Relaxed structures: NbW2CN2

In NbW2CN2, every Nb atom was replaced by Ti, V or Ta. Each began in the structure of NbW2CN2, and the atoms and the lattice relaxed within its symmetry.

NbW2CN2 (Amm2), relaxed in r2SCAN:
{"group": "Amm2", "cell": {"a": 2.855, "b": 2.918, "c": 15.141}, "sites": [["C", "2a", 0, 0, 0.5613], ["N", "2a", 0, 0, 0.2222], ["N", "2a", 0, 0, 0.8846], ["Nb", "2b", 0.5, 0, 0.0004], ["W", "2b", 0.5, 0, 0.3307], ["W", "2b", 0.5, 0, 0.6676]]}

NbW2CN2 (Amm2), relaxed in PBEsol:
{"group": "Amm2", "cell": {"a": 2.842, "b": 2.902, "c": 15.068}, "sites": [["C", "2a", 0, 0, 0.561], ["N", "2a", 0, 0, 0.2221], ["N", "2a", 0, 0, 0.8849], ["Nb", "2b", 0.5, 0, 0.0002], ["W", "2b", 0.5, 0, 0.3309], ["W", "2b", 0.5, 0, 0.6676]]}

TiW2CN2 (Amm2), relaxed in r2SCAN:
{"group": "Amm2", "cell": {"a": 2.809, "b": 2.897, "c": 14.953}, "sites": [["C", "2a", 0, 0, 0.5595], ["N", "2a", 0, 0, 0.2214], ["N", "2a", 0, 0, 0.8878], ["Ti", "2b", 0.5, 0, 0.0011], ["W", "2b", 0.5, 0, 0.3322], ["W", "2b", 0.5, 0, 0.6647]]}

VW2CN2 (Amm2), relaxed in r2SCAN:
{"group": "Amm2", "cell": {"a": 2.786, "b": 2.856, "c": 14.715}, "sites": [["C", "2a", 0, 0, 0.5542], ["N", "2a", 0, 0, 0.2218], ["N", "2a", 0, 0, 0.8912], ["V", "2b", 0.5, 0, 0.0009], ["W", "2b", 0.5, 0, 0.3351], ["W", "2b", 0.5, 0, 0.6634]]}

TaW2CN2 (Amm2), relaxed in r2SCAN:
{"group": "Amm2", "cell": {"a": 2.859, "b": 2.917, "c": 15.084}, "sites": [["C", "2a", 0, 0, 0.5598], ["N", "2a", 0, 0, 0.2222], ["N", "2a", 0, 0, 0.8857], ["Ta", "2b", 0.5, 0, 0.0003], ["W", "2b", 0.5, 0, 0.3309], ["W", "2b", 0.5, 0, 0.6677]]}

VW2CN2 (Amm2), held on the lattice of NbW2CN2, relaxed in r2SCAN:
{"group": "Amm2", "cell": {"a": 2.855, "b": 2.918, "c": 15.141}, "sites": [["C", "2a", 0, 0, 0.556], ["N", "2a", 0, 0, 0.2217], ["N", "2a", 0, 0, 0.8897], ["V", "2b", 0.5, 0, 0.0015], ["W", "2b", 0.5, 0, 0.3343], ["W", "2b", 0.5, 0, 0.6635]]}

VW2CN2 (Amm2), held on the lattice of NbW2CN2, relaxed in PBEsol:
{"group": "Amm2", "cell": {"a": 2.842, "b": 2.902, "c": 15.068}, "sites": [["C", "2a", 0, 0, 0.5555], ["N", "2a", 0, 0, 0.2217], ["N", "2a", 0, 0, 0.8903], ["V", "2b", 0.5, 0, 0.0011], ["W", "2b", 0.5, 0, 0.3345], ["W", "2b", 0.5, 0, 0.6636]]}
